Relaxed structures: Y4Ti3SnO14

In Y4Ti3SnO14, a fraction x of the Ti atoms was replaced by Hf. Every composition used one cell of 22 atoms with 3 of these sites, and the atoms and the lattice relaxed.

Y4Ti3SnO14 (R-3m), relaxed in TPSS (VASP):
{"group": "R-3m", "cell": {"a": 7.233, "c": 17.675}, "sites": [["O", "6c", 0, 0, 0.376], ["O", "18h", 0.0432, 0.5216, 0.6109], ["O", "18h", 0.0617, 0.5309, 0.8566], ["Sn", "3a", 0, 0, 0], ["Ti", "9d", 0, 0.5, 0.5], ["Y", "3b", 0, 0, 0.5], ["Y", "9e", 0, 0.5, 0]]}

Y4Ti3SnO14 (R-3m), relaxed in PBE (SIESTA):
{"group": "R-3m", "cell": {"a": 7.26, "c": 17.811}, "sites": [["O", "6c", 0, 0, 0.3765], ["O", "18h", 0.04, 0.52, 0.6109], ["O", "18h", 0.0632, 0.5316, 0.8554], ["Sn", "3a", 0, 0, 0], ["Ti", "9d", 0, 0.5, 0.5], ["Y", "3b", 0, 0, 0.5], ["Y", "9e", 0, 0.5, 0]]}

Y4HfTi2SnO14 (C2/m), relaxed in PBEsol (GPAW):
{"group": "C2/m", "cell": {"a": 12.491, "b": 7.234, "c": 7.218, "beta": 125.08}, "sites": [["Hf", "2c", 0, 0, 0.5], ["O", "4i", 0.0966, 0, 0.3446], ["O", "4i", 0.123, 0.5, 0.3724], ["O", "4i", 0.1802, 0.5, 0.9331], ["O", "8j", 0.1244, 0.2166, 0.0784], ["O", "8j", 0.1263, 0.2181, 0.671], ["Sn", "2a", 0, 0, 0], ["Ti", "4e", 0.25, 0.25, 0], ["Y", "2b", 0, 0.5, 0], ["Y", "2d", 0, 0.5, 0.5], ["Y", "4f", 0.25, 0.25, 0.5]]}

Y4HfTi2SnO14 (C2/m), relaxed in TPSS (VASP):
{"group": "C2/m", "cell": {"a": 12.6, "b": 7.294, "c": 7.277, "beta": 125.12}, "sites": [["Hf", "2c", 0, 0, 0.5], ["O", "4i", 0.0957, 0, 0.3452], ["O", "4i", 0.1231, 0.5, 0.373], ["O", "4i", 0.1802, 0.5, 0.9317], ["O", "8j", 0.1251, 0.217, 0.0797], ["O", "8j", 0.1257, 0.216, 0.672], ["Sn", "2a", 0, 0, 0], ["Ti", "4e", 0.25, 0.25, 0], ["Y", "2b", 0, 0.5, 0], ["Y", "2d", 0, 0.5, 0.5], ["Y", "4f", 0.25, 0.25, 0.5]]}

Y4HfTi2SnO14 (C2/m), relaxed in PBE (SIESTA):
{"group": "C2/m", "cell": {"a": 12.692, "b": 7.324, "c": 7.328, "beta": 125.19}, "sites": [["Hf", "2c", 0, 0, 0.5], ["O", "4i", 0.0973, 0, 0.3482], ["O", "4i", 0.1224, 0.5, 0.373], ["O", "4i", 0.1836, 0.5, 0.9345], ["O", "8j", 0.125, 0.2164, 0.6734], ["O", "8j", 0.1256, 0.2195, 0.0808], ["Sn", "2a", 0, 0, 0], ["Ti", "4e", 0.25, 0.25, 0], ["Y", "2b", 0, 0.5, 0], ["Y", "2d", 0, 0.5, 0.5], ["Y", "4f", 0.25, 0.25, 0.5]]}

Y4Hf2TiSnO14 (C2/m), relaxed in PBEsol (GPAW):
{"group": "C2/m", "cell": {"a": 12.597, "b": 7.294, "c": 7.285, "beta": 125.07}, "sites": [["Hf", "4e", 0.25, 0.25, 0], ["O", "4i", 0.0808, 0, 0.3363], ["O", "4i", 0.1262, 0.5, 0.378], ["O", "4i", 0.1559, 0.5, 0.9018], ["O", "8j", 0.1222, 0.202, 0.6609], ["O", "8j", 0.1268, 0.2144, 0.0986], ["Sn", "2a", 0, 0, 0], ["Ti", "2c", 0, 0, 0.5], ["Y", "2b", 0, 0.5, 0], ["Y", "2d", 0, 0.5, 0.5], ["Y", "4f", 0.25, 0.25, 0.5]]}

Y4Hf2TiSnO14 (C2/m), relaxed in TPSS (VASP):
{"group": "C2/m", "cell": {"a": 12.696, "b": 7.349, "c": 7.342, "beta": 125.1}, "sites": [["Hf", "4e", 0.25, 0.25, 0], ["O", "4i", 0.082, 0, 0.338], ["O", "4i", 0.1259, 0.5, 0.3778], ["O", "4i", 0.1584, 0.5, 0.9038], ["O", "8j", 0.1221, 0.2014, 0.6631], ["O", "8j", 0.1272, 0.2148, 0.0975], ["Sn", "2a", 0, 0, 0], ["Ti", "2c", 0, 0, 0.5], ["Y", "2b", 0, 0.5, 0], ["Y", "2d", 0, 0.5, 0.5], ["Y", "4f", 0.25, 0.25, 0.5]]}

Y4Hf2TiSnO14 (C2/m), relaxed in PBE (SIESTA):
{"group": "C2/m", "cell": {"a": 12.782, "b": 7.392, "c": 7.388, "beta": 125.17}, "sites": [["Hf", "4e", 0.25, 0.25, 0], ["O", "4i", 0.0832, 0, 0.3405], ["O", "4i", 0.1257, 0.5, 0.3786], ["O", "4i", 0.1587, 0.5, 0.9026], ["O", "8j", 0.1214, 0.2, 0.6641], ["O", "8j", 0.1279, 0.2169, 0.0992], ["Sn", "2a", 0, 0, 0], ["Ti", "2c", 0, 0, 0.5], ["Y", "2b", 0, 0.5, 0], ["Y", "2d", 0, 0.5, 0.5], ["Y", "4f", 0.25, 0.25, 0.5]]}

Y4Hf3SnO14 (R-3m), relaxed in PBEsol (GPAW):
{"group": "R-3m", "cell": {"a": 7.36, "c": 17.977}, "sites": [["Hf", "9d", 0, 0.5, 0.5], ["O", "6c", 0, 0, 0.3749], ["O", "18h", 0.0473, 0.5237, 0.8639], ["O", "18h", 0.0488, 0.5244, 0.6137], ["Sn", "3a", 0, 0, 0], ["Y", "3b", 0, 0, 0.5], ["Y", "9e", 0, 0.5, 0]]}

Y4Hf3SnO14 (R-3m), relaxed in TPSS (VASP):
{"group": "R-3m", "cell": {"a": 7.41, "c": 18.1}, "sites": [["Hf", "9d", 0, 0.5, 0.5], ["O", "6c", 0, 0, 0.3751], ["O", "18h", 0.0481, 0.5241, 0.6133], ["O", "18h", 0.0498, 0.5249, 0.8629], ["Sn", "3a", 0, 0, 0], ["Y", "3b", 0, 0, 0.5], ["Y", "9e", 0, 0.5, 0]]}

Y4Hf3SnO14 (R-3m), relaxed in PBE (SIESTA):
{"group": "R-3m", "cell": {"a": 7.457, "c": 18.221}, "sites": [["Hf", "9d", 0, 0.5, 0.5], ["O", "6c", 0, 0, 0.3753], ["O", "18h", 0.0456, 0.5228, 0.6134], ["O", "18h", 0.0503, 0.5252, 0.8624], ["Sn", "3a", 0, 0, 0], ["Y", "3b", 0, 0, 0.5], ["Y", "9e", 0, 0.5, 0]]}
